Magnetic moments of Sr2NiAl3O8 (P21)

The starting structure is that of Sr2FeAl3O8 (P21), with Fe replaced by Ni.

Method
VASP relaxed the atoms and the lattice in PBE+U, with PBE PAW potentials (O, Al, Ni_pv, Sr_sv), a 520 eV cutoff, Gaussian smearing of 0.05 eV, U = 6.2 eV on Ni d and 4×3×3 k-points along the computed cell's own vectors. r2SCAN was run once at that geometry, with no U, from the same starting spins. The spins are collinear and spin–orbit coupling is left out, so no moment has an orbital part. An atom's moment is the part within a sphere round it, so the atoms' moments needn't add up to the cell's. In a test, such moments on V to Ni lay typically 0.2 to 0.4 μB from measured ordered moments. In a test, a search of spin orders like the one below ended with antiparallel spins for three in four known antiferromagnets, and with parallel ones for seven in eight ferromagnets.

Computing times, on virtual CPUs of a shared Intel Xeon server
Method | k-points | Work | Runs | Total CPU time
PBE+U (VASP) | 4×3×3 | 1 cell of 28 atoms, relaxed | 6 | 3.5 h
r2SCAN (VASP) | 4×3×3 | 1 cell of 28 atoms, fixed geometry | 1 | 65 min
A total includes any relaxation, mostly from another method's geometry, and further runs for band edges, spin states, other properties or references, whose cells and meshes can differ.

The PBE+U formation energy is against the pure elements, each relaxed by the same method but with no U on Ni. It includes the fitted corrections of Wang et al. (2021) that the Materials Project uses: −0.687 eV for each O and −2.541 eV for each Ni. In a test on known compounds, such values lay typically 0.05 eV per atom from measured enthalpies, and over 0.18 in one case of ten. It doesn't show whether the crystal is stable against other compounds.

Results
Property | Method and value
Net spin moment of the 28-atom cell | PBE+U gives 6.00 μB, r2SCAN gives 6.00 μB
Formation energy | PBE+U gives −2.965 eV/atom
Volume | PBE+U gives 14.32 Å³ per atom

In PBE+U the state given has parallel spins, and a gap at the computed k-points. Its spins started with sizes of 1 μB on Ni. The crystal was first relaxed from a start with parallel spins, and one other pattern of signs was then tried at that geometry. The first state is the one given. The other had antiparallel spins that cancel, and lay within 1 meV per atom of Ni of it, above or below. So small a difference leaves the true order open. The relaxation kept the symmetry of the atoms and their starting spins. Any distortions of under 0.02 Å were then averaged out.

Structure
The crystal is monoclinic, P21 (No. 4), with a = 5.260 Å, b = 8.933 Å, c = 8.550 Å, β = 93.8°. These and the sites are of the conventional cell, and the computed one has 28 atoms.

Element | Site | Position | Spin moment in PBE+U (μB) | Spin moment in r2SCAN (μB)
O | 2a | 0.3953, 0.8154, 0.2695 | 0.16 | 0.19
O | 2a | 0.0947, 0.1542, 0.7951 | 0.17 | 0.20
O | 2a | 0.3457, 0.4881, 0.3324 | 0.02 | 0.02
O | 2a | 0.3594, 0.3945, 0.0145 | 0.18 | 0.21
O | 2a | 0.9442, 0.2922, 0.1715 | 0.01 | 0.01
O | 2a | 0.4427, 0.1715, 0.2633 | 0.00 | 0.00
O | 2a | 0.1167, 0.7160, 0.5139 | 0.01 | 0.01
O | 2a | 0.0927, 0.4852, 0.7331 | 0.16 | 0.19
Al | 2a | 0.2734, 0.3372, 0.2033 | 0.00 | 0.00
Al | 2a | 0.7806, 0.1679, 0.2904 | 0.00 | 0.00
Al | 2a | 0.1978, 0.6654, 0.3225 | 0.01 | 0.00
Ni | 2a | 0.2913, 0.3265, 0.8118 | 2.11 | 1.96
Sr | 2a | 0.2545, 0.9974, 0.4859 | 0.00 | 0.00
Sr | 2a | 0.1968, 0.9875, 0.0312 | 0.00 | 0.00